Relaxed structures: VW2MoSi8

In VW2MoSi8, one Si atom in 32 (next to 5 Si, 4 V and 1 W) was replaced by Ge or Sb. All runs used one cell of 48 atoms, in which the atoms and the lattice relaxed.

VW2MoSi8 (P4/mmm), relaxed in r2SCAN (our DFT code):
{"group": "P4/mmm", "cell": {"a": 3.186, "c": 15.596}, "sites": [["Mo", "1a", 0, 0, 0], ["Si", "2g", 0, 0, 0.1685], ["Si", "2g", 0, 0, 0.337], ["Si", "2h", 0.5, 0.5, 0.0831], ["Si", "2h", 0.5, 0.5, 0.4208], ["V", "1b", 0, 0, 0.5], ["W", "2h", 0.5, 0.5, 0.2511]]}

VW2MoSi8 (P4/mmm), relaxed in PBEsol (our DFT code):
{"group": "P4/mmm", "cell": {"a": 3.177, "c": 15.61}, "sites": [["Mo", "1a", 0, 0, 0], ["Si", "2g", 0, 0, 0.1684], ["Si", "2g", 0, 0, 0.3372], ["Si", "2h", 0.5, 0.5, 0.0831], ["Si", "2h", 0.5, 0.5, 0.4209], ["V", "1b", 0, 0, 0.5], ["W", "2h", 0.5, 0.5, 0.251]]}

VW2MoSi8 (P4/mmm), relaxed in vdW-DF3-opt1 (Quantum ESPRESSO):
{"group": "P4/mmm", "cell": {"a": 3.194, "c": 15.669}, "sites": [["Mo", "1a", 0, 0, 0], ["Si", "2g", 0, 0, 0.1686], ["Si", "2g", 0, 0, 0.3371], ["Si", "2h", 0.5, 0.5, 0.083], ["Si", "2h", 0.5, 0.5, 0.4211], ["V", "1b", 0, 0, 0.5], ["W", "2h", 0.5, 0.5, 0.251]]}

VW2MoSi8 (P4/mmm), relaxed in r2SCAN+D3(BJ) (our DFT code):
{"group": "P4/mmm", "cell": {"a": 3.168, "c": 15.531}, "sites": [["Mo", "1a", 0, 0, 0], ["Si", "2g", 0, 0, 0.1684], ["Si", "2g", 0, 0, 0.3373], ["Si", "2h", 0.5, 0.5, 0.0833], ["Si", "2h", 0.5, 0.5, 0.4208], ["V", "1b", 0, 0, 0.5], ["W", "2h", 0.5, 0.5, 0.2511]]}

VW2MoSi8 (P4/mmm), relaxed in HSE06 (our DFT code):
{"group": "P4/mmm", "cell": {"a": 3.177, "c": 15.577}, "sites": [["Mo", "1a", 0, 0, 0], ["Si", "2g", 0, 0, 0.1685], ["Si", "2g", 0, 0, 0.3369], ["Si", "2h", 0.5, 0.5, 0.0826], ["Si", "2h", 0.5, 0.5, 0.4212], ["V", "1b", 0, 0, 0.5], ["W", "2h", 0.5, 0.5, 0.251]]}

Ge substituting for Si (next to 5 Si, 4 V and 1 W) in VW2MoSi8 (P4/mmm), 1 in 32, relaxed in r2SCAN (our DFT code):
{"group": "I4mm", "cell": {"a": 6.38, "c": 31.242}, "sites": [["Ge", "2a", 0, 0, 0.4603], ["Mo", "8c", 0.2499, 0.2499, 0.7499], ["Si", "2a", 0, 0, 0.04], ["Si", "2a", 0, 0, 0.2085], ["Si", "2a", 0, 0, 0.2914], ["Si", "2a", 0, 0, 0.5407], ["Si", "2a", 0, 0, 0.7085], ["Si", "2a", 0, 0, 0.7914], ["Si", "2a", 0, 0, 0.9607], ["Si", "4b", 0, 0.5, 0.0397], ["Si", "4b", 0, 0.5, 0.2085], ["Si", "4b", 0, 0.5, 0.2914], ["Si", "4b", 0, 0.5, 0.4605], ["Si", "8c", 0.2473, 0.2473, 0.9179], ["Si", "8c", 0.2497, 0.2497, 0.0818], ["Si", "8c", 0.2497, 0.2497, 0.334], ["Si", "8c", 0.25, 0.25, 0.1658], ["V", "8c", 0.2484, 0.2484, 0.0003], ["W", "2a", 0, 0, 0.1247], ["W", "2a", 0, 0, 0.3748], ["W", "2a", 0, 0, 0.6247], ["W", "2a", 0, 0, 0.8751], ["W", "4b", 0, 0.5, 0.1246], ["W", "4b", 0, 0.5, 0.3754]]}

Ge substituting for Si (next to 5 Si, 4 V and 1 W) in VW2MoSi8 (P4/mmm), 1 in 32, relaxed in PBEsol (our DFT code):
{"group": "I4mm", "cell": {"a": 6.361, "c": 31.27}, "sites": [["Ge", "2a", 0, 0, 0.4604], ["Mo", "8c", 0.2499, 0.2499, 0.7499], ["Si", "2a", 0, 0, 0.04], ["Si", "2a", 0, 0, 0.2085], ["Si", "2a", 0, 0, 0.2914], ["Si", "2a", 0, 0, 0.5406], ["Si", "2a", 0, 0, 0.7085], ["Si", "2a", 0, 0, 0.7914], ["Si", "2a", 0, 0, 0.9607], ["Si", "4b", 0, 0.5, 0.0397], ["Si", "4b", 0, 0.5, 0.2085], ["Si", "4b", 0, 0.5, 0.2914], ["Si", "4b", 0, 0.5, 0.4605], ["Si", "8c", 0.2475, 0.2475, 0.9181], ["Si", "8c", 0.2497, 0.2497, 0.0817], ["Si", "8c", 0.2497, 0.2497, 0.3339], ["Si", "8c", 0.25, 0.25, 0.1659], ["V", "8c", 0.2484, 0.2484, 0.0003], ["W", "2a", 0, 0, 0.1247], ["W", "2a", 0, 0, 0.3748], ["W", "2a", 0, 0, 0.6247], ["W", "2a", 0, 0, 0.8751], ["W", "4b", 0, 0.5, 0.1246], ["W", "4b", 0, 0.5, 0.3754]]}

Ge substituting for Si (next to 5 Si, 4 V and 1 W) in VW2MoSi8 (P4/mmm), 1 in 32, relaxed in vdW-DF3-opt1 (Quantum ESPRESSO):
{"group": "I4mm", "cell": {"a": 6.394, "c": 31.387}, "sites": [["Ge", "2a", 0, 0, 0.4605], ["Mo", "8c", 0.2499, 0.2499, 0.7499], ["Si", "2a", 0, 0, 0.0398], ["Si", "2a", 0, 0, 0.2086], ["Si", "2a", 0, 0, 0.2913], ["Si", "2a", 0, 0, 0.5405], ["Si", "2a", 0, 0, 0.7086], ["Si", "2a", 0, 0, 0.7913], ["Si", "2a", 0, 0, 0.9608], ["Si", "4b", 0, 0.5, 0.0396], ["Si", "4b", 0, 0.5, 0.2085], ["Si", "4b", 0, 0.5, 0.2913], ["Si", "4b", 0, 0.5, 0.4606], ["Si", "8c", 0.2476, 0.2476, 0.918], ["Si", "8c", 0.2497, 0.2497, 0.0817], ["Si", "8c", 0.2497, 0.2497, 0.334], ["Si", "8c", 0.25, 0.25, 0.1658], ["V", "8c", 0.2485, 0.2485, 0.0003], ["W", "2a", 0, 0, 0.1247], ["W", "2a", 0, 0, 0.3748], ["W", "2a", 0, 0, 0.6247], ["W", "2a", 0, 0, 0.8751], ["W", "4b", 0, 0.5, 0.1246], ["W", "4b", 0, 0.5, 0.3754]]}

Ge substituting for Si (next to 5 Si, 4 V and 1 W) in VW2MoSi8 (P4/mmm), 1 in 32, relaxed in r2SCAN+D3(BJ) (our DFT code):
{"group": "I4mm", "cell": {"a": 6.344, "c": 31.108}, "sites": [["Ge", "2a", 0, 0, 0.4603], ["Mo", "8c", 0.2499, 0.2499, 0.7499], ["Si", "2a", 0, 0, 0.04], ["Si", "2a", 0, 0, 0.2084], ["Si", "2a", 0, 0, 0.2915], ["Si", "2a", 0, 0, 0.5406], ["Si", "2a", 0, 0, 0.7084], ["Si", "2a", 0, 0, 0.7914], ["Si", "2a", 0, 0, 0.9607], ["Si", "4b", 0, 0.5, 0.0397], ["Si", "4b", 0, 0.5, 0.2084], ["Si", "4b", 0, 0.5, 0.2915], ["Si", "4b", 0, 0.5, 0.4605], ["Si", "8c", 0.2474, 0.2474, 0.9181], ["Si", "8c", 0.2497, 0.2497, 0.0816], ["Si", "8c", 0.2497, 0.2497, 0.3339], ["Si", "8c", 0.25, 0.25, 0.6659], ["V", "8c", 0.2485, 0.2485, 0.0003], ["W", "2a", 0, 0, 0.1247], ["W", "2a", 0, 0, 0.3748], ["W", "2a", 0, 0, 0.6246], ["W", "2a", 0, 0, 0.8751], ["W", "4b", 0, 0.5, 0.1246], ["W", "4b", 0, 0.5, 0.3754]]}

Ge substituting for Si (next to 5 Si, 4 V and 1 W) in VW2MoSi8 (P4/mmm), 1 in 32, relaxed in HSE06 (our DFT code):
{"group": "I4mm", "cell": {"a": 6.362, "c": 31.205}, "sites": [["Ge", "2a", 0, 0, 0.4604], ["Mo", "8c", 0.2499, 0.2499, 0.7499], ["Si", "2a", 0, 0, 0.0399], ["Si", "2a", 0, 0, 0.2087], ["Si", "2a", 0, 0, 0.2911], ["Si", "2a", 0, 0, 0.5404], ["Si", "2a", 0, 0, 0.7087], ["Si", "2a", 0, 0, 0.7911], ["Si", "2a", 0, 0, 0.9609], ["Si", "4b", 0, 0.5, 0.0395], ["Si", "4b", 0, 0.5, 0.2087], ["Si", "4b", 0, 0.5, 0.2912], ["Si", "4b", 0, 0.5, 0.4607], ["Si", "8c", 0.2474, 0.2474, 0.9179], ["Si", "8c", 0.2497, 0.2497, 0.334], ["Si", "8c", 0.2497, 0.2497, 0.0818], ["Si", "8c", 0.25, 0.25, 0.6658], ["V", "8c", 0.2485, 0.2485, 0.0003], ["W", "2a", 0, 0, 0.1247], ["W", "2a", 0, 0, 0.3747], ["W", "2a", 0, 0, 0.6247], ["W", "2a", 0, 0, 0.8751], ["W", "4b", 0, 0.5, 0.1246], ["W", "4b", 0, 0.5, 0.3754]]}

Sb substituting for Si (next to 5 Si, 4 V and 1 W) in VW2MoSi8 (P4/mmm), 1 in 32, relaxed in r2SCAN (our DFT code):
{"group": "I4mm", "cell": {"a": 6.404, "c": 31.336}, "sites": [["Mo", "8c", 0.2499, 0.2499, 0.7498], ["Sb", "2a", 0, 0, 0.4602], ["Si", "2a", 0, 0, 0.0408], ["Si", "2a", 0, 0, 0.2085], ["Si", "2a", 0, 0, 0.2907], ["Si", "2a", 0, 0, 0.5435], ["Si", "2a", 0, 0, 0.7086], ["Si", "2a", 0, 0, 0.7908], ["Si", "2a", 0, 0, 0.9615], ["Si", "4b", 0, 0.5, 0.0403], ["Si", "4b", 0, 0.5, 0.2085], ["Si", "4b", 0, 0.5, 0.291], ["Si", "4b", 0, 0.5, 0.4608], ["Si", "8c", 0.2405, 0.2405, 0.9166], ["Si", "8c", 0.2487, 0.2487, 0.0824], ["Si", "8c", 0.2488, 0.2488, 0.3333], ["Si", "8c", 0.2499, 0.2499, 0.166], ["V", "8c", 0.2458, 0.2458, 0.0009], ["W", "2a", 0, 0, 0.1252], ["W", "2a", 0, 0, 0.3735], ["W", "2a", 0, 0, 0.6252], ["W", "2a", 0, 0, 0.874], ["W", "4b", 0, 0.5, 0.125], ["W", "4b", 0, 0.5, 0.375]]}

Sb substituting for Si (next to 5 Si, 4 V and 1 W) in VW2MoSi8 (P4/mmm), 1 in 32, relaxed in PBEsol (our DFT code):
{"group": "I4mm", "cell": {"a": 6.384, "c": 31.361}, "sites": [["Mo", "8c", 0.2499, 0.2499, 0.7498], ["Sb", "2a", 0, 0, 0.4603], ["Si", "2a", 0, 0, 0.0408], ["Si", "2a", 0, 0, 0.2085], ["Si", "2a", 0, 0, 0.2908], ["Si", "2a", 0, 0, 0.5434], ["Si", "2a", 0, 0, 0.7086], ["Si", "2a", 0, 0, 0.7909], ["Si", "2a", 0, 0, 0.9615], ["Si", "4b", 0, 0.5, 0.0403], ["Si", "4b", 0, 0.5, 0.2085], ["Si", "4b", 0, 0.5, 0.291], ["Si", "4b", 0, 0.5, 0.4608], ["Si", "8c", 0.2407, 0.2407, 0.9168], ["Si", "8c", 0.2487, 0.2487, 0.0823], ["Si", "8c", 0.2489, 0.2489, 0.3332], ["Si", "8c", 0.25, 0.25, 0.1661], ["V", "8c", 0.2458, 0.2458, 0.0009], ["W", "2a", 0, 0, 0.1252], ["W", "2a", 0, 0, 0.3735], ["W", "2a", 0, 0, 0.6252], ["W", "2a", 0, 0, 0.874], ["W", "4b", 0, 0.5, 0.125], ["W", "4b", 0, 0.5, 0.375]]}

Sb substituting for Si (next to 5 Si, 4 V and 1 W) in VW2MoSi8 (P4/mmm), 1 in 32, relaxed in vdW-DF3-opt1 (Quantum ESPRESSO):
{"group": "I4mm", "cell": {"a": 6.418, "c": 31.486}, "sites": [["Mo", "8c", 0.2499, 0.2499, 0.7498], ["Sb", "2a", 0, 0, 0.4604], ["Si", "2a", 0, 0, 0.0407], ["Si", "2a", 0, 0, 0.2086], ["Si", "2a", 0, 0, 0.2906], ["Si", "2a", 0, 0, 0.5435], ["Si", "2a", 0, 0, 0.7087], ["Si", "2a", 0, 0, 0.7908], ["Si", "2a", 0, 0, 0.9617], ["Si", "4b", 0, 0.5, 0.0402], ["Si", "4b", 0, 0.5, 0.2086], ["Si", "4b", 0, 0.5, 0.2909], ["Si", "4b", 0, 0.5, 0.4609], ["Si", "8c", 0.2406, 0.2406, 0.9166], ["Si", "8c", 0.2486, 0.2486, 0.0824], ["Si", "8c", 0.2488, 0.2488, 0.3333], ["Si", "8c", 0.25, 0.25, 0.166], ["V", "8c", 0.2457, 0.2457, 0.001], ["W", "2a", 0, 0, 0.1252], ["W", "2a", 0, 0, 0.3734], ["W", "2a", 0, 0, 0.6252], ["W", "2a", 0, 0, 0.8739], ["W", "4b", 0, 0.5, 0.125], ["W", "4b", 0, 0.5, 0.375]]}

Sb substituting for Si (next to 5 Si, 4 V and 1 W) in VW2MoSi8 (P4/mmm), 1 in 32, relaxed in r2SCAN+D3(BJ) (our DFT code):
{"group": "I4mm", "cell": {"a": 6.368, "c": 31.199}, "sites": [["Mo", "8c", 0.2499, 0.2499, 0.7498], ["Sb", "2a", 0, 0, 0.4602], ["Si", "2a", 0, 0, 0.0408], ["Si", "2a", 0, 0, 0.2085], ["Si", "2a", 0, 0, 0.2908], ["Si", "2a", 0, 0, 0.5434], ["Si", "2a", 0, 0, 0.7085], ["Si", "2a", 0, 0, 0.7909], ["Si", "2a", 0, 0, 0.9615], ["Si", "4b", 0, 0.5, 0.0403], ["Si", "4b", 0, 0.5, 0.2084], ["Si", "4b", 0, 0.5, 0.2911], ["Si", "4b", 0, 0.5, 0.4608], ["Si", "8c", 0.2405, 0.2405, 0.9168], ["Si", "8c", 0.2487, 0.2487, 0.0823], ["Si", "8c", 0.2489, 0.2489, 0.3333], ["Si", "8c", 0.2499, 0.2499, 0.166], ["V", "8c", 0.2458, 0.2458, 0.0009], ["W", "2a", 0, 0, 0.1252], ["W", "2a", 0, 0, 0.3736], ["W", "2a", 0, 0, 0.6251], ["W", "2a", 0, 0, 0.874], ["W", "4b", 0, 0.5, 0.1249], ["W", "4b", 0, 0.5, 0.375]]}

Sb substituting for Si (next to 5 Si, 4 V and 1 W) in VW2MoSi8 (P4/mmm), 1 in 32, relaxed in HSE06 (our DFT code):
{"group": "I4mm", "cell": {"a": 6.385, "c": 31.294}, "sites": [["Mo", "8c", 0.2499, 0.2499, 0.7498], ["Sb", "2a", 0, 0, 0.4603], ["Si", "2a", 0, 0, 0.0406], ["Si", "2a", 0, 0, 0.2087], ["Si", "2a", 0, 0, 0.2905], ["Si", "2a", 0, 0, 0.5433], ["Si", "2a", 0, 0, 0.7088], ["Si", "2a", 0, 0, 0.7906], ["Si", "2a", 0, 0, 0.9617], ["Si", "4b", 0, 0.5, 0.04], ["Si", "4b", 0, 0.5, 0.2087], ["Si", "4b", 0, 0.5, 0.2908], ["Si", "4b", 0, 0.5, 0.4611], ["Si", "8c", 0.2406, 0.2406, 0.9167], ["Si", "8c", 0.2487, 0.2487, 0.0824], ["Si", "8c", 0.2488, 0.2488, 0.3333], ["Si", "8c", 0.25, 0.25, 0.166], ["V", "8c", 0.2461, 0.2461, 0.0009], ["W", "2a", 0, 0, 0.1252], ["W", "2a", 0, 0, 0.3735], ["W", "2a", 0, 0, 0.6252], ["W", "2a", 0, 0, 0.874], ["W", "4b", 0, 0.5, 0.125], ["W", "4b", 0, 0.5, 0.375]]}
